Relaxed structures: TaSi

Hydrostatic pressure was applied to TaSi. The atoms and the lattice relaxed at each pressure.

TaSi (P63/mmc), relaxed in PBE (Quantum ESPRESSO):
{"group": "P6_3/mmc", "cell": {"a": 4.399, "c": 4.994}, "sites": [["Si", "2c", "1/3", "2/3", 0.25], ["Ta", "2d", "1/3", "2/3", 0.75]]}

TaSi (P63/mmc), relaxed in r2SCAN (VASP):
{"group": "P6_3/mmc", "cell": {"a": 4.386, "c": 4.97}, "sites": [["Si", "2c", "1/3", "2/3", 0.25], ["Ta", "2d", "1/3", "2/3", 0.75]]}

TaSi (P63/mmc), relaxed in optB88-vdW (SIESTA):
{"group": "P6_3/mmc", "cell": {"a": 4.397, "c": 5.016}, "sites": [["Si", "2c", "1/3", "2/3", 0.25], ["Ta", "2d", "1/3", "2/3", 0.75]]}

TaSi (P63/mmc), at 1.5 GPa, relaxed in LDA (VASP):
{"group": "P6_3/mmc", "cell": {"a": 4.32, "c": 4.912}, "sites": [["Si", "2c", "1/3", "2/3", 0.25], ["Ta", "2d", "1/3", "2/3", 0.75]]}

TaSi (P63/mmc), at 1.5 GPa, relaxed in PBE (Quantum ESPRESSO):
{"group": "P6_3/mmc", "cell": {"a": 4.379, "c": 4.978}, "sites": [["Si", "2c", "1/3", "2/3", 0.25], ["Ta", "2d", "1/3", "2/3", 0.75]]}

TaSi (P63/mmc), at 1.5 GPa, relaxed in r2SCAN (VASP):
{"group": "P6_3/mmc", "cell": {"a": 4.368, "c": 4.954}, "sites": [["Si", "2c", "1/3", "2/3", 0.25], ["Ta", "2d", "1/3", "2/3", 0.75]]}

TaSi (P63/mmc), at 1.5 GPa, relaxed in optB88-vdW (SIESTA):
{"group": "P6_3/mmc", "cell": {"a": 4.378, "c": 5.0}, "sites": [["Si", "2c", "1/3", "2/3", 0.25], ["Ta", "2d", "1/3", "2/3", 0.75]]}

TaSi (P63/mmc), at 3 GPa, relaxed in LDA (VASP):
{"group": "P6_3/mmc", "cell": {"a": 4.303, "c": 4.898}, "sites": [["Si", "2c", "1/3", "2/3", 0.25], ["Ta", "2d", "1/3", "2/3", 0.75]]}

TaSi (P63/mmc), at 3 GPa, relaxed in PBE (Quantum ESPRESSO):
{"group": "P6_3/mmc", "cell": {"a": 4.361, "c": 4.963}, "sites": [["Si", "2c", "1/3", "2/3", 0.25], ["Ta", "2d", "1/3", "2/3", 0.75]]}

TaSi (P63/mmc), at 3 GPa, relaxed in r2SCAN (VASP):
{"group": "P6_3/mmc", "cell": {"a": 4.351, "c": 4.94}, "sites": [["Si", "2c", "1/3", "2/3", 0.25], ["Ta", "2d", "1/3", "2/3", 0.75]]}

TaSi (P63/mmc), at 3 GPa, relaxed in optB88-vdW (SIESTA):
{"group": "P6_3/mmc", "cell": {"a": 4.36, "c": 4.985}, "sites": [["Si", "2c", "1/3", "2/3", 0.25], ["Ta", "2d", "1/3", "2/3", 0.75]]}

TaSi (P63/mmc), at 4.5 GPa, relaxed in LDA (VASP):
{"group": "P6_3/mmc", "cell": {"a": 4.287, "c": 4.885}, "sites": [["Si", "2c", "1/3", "2/3", 0.25], ["Ta", "2d", "1/3", "2/3", 0.75]]}

TaSi (P63/mmc), at 4.5 GPa, relaxed in PBE (Quantum ESPRESSO):
{"group": "P6_3/mmc", "cell": {"a": 4.343, "c": 4.948}, "sites": [["Si", "2c", "1/3", "2/3", 0.25], ["Ta", "2d", "1/3", "2/3", 0.75]]}

TaSi (P63/mmc), at 4.5 GPa, relaxed in r2SCAN (VASP):
{"group": "P6_3/mmc", "cell": {"a": 4.334, "c": 4.926}, "sites": [["Si", "2c", "1/3", "2/3", 0.25], ["Ta", "2d", "1/3", "2/3", 0.75]]}

TaSi (P63/mmc), at 4.5 GPa, relaxed in optB88-vdW (SIESTA):
{"group": "P6_3/mmc", "cell": {"a": 4.343, "c": 4.969}, "sites": [["Si", "2c", "1/3", "2/3", 0.25], ["Ta", "2d", "1/3", "2/3", 0.75]]}
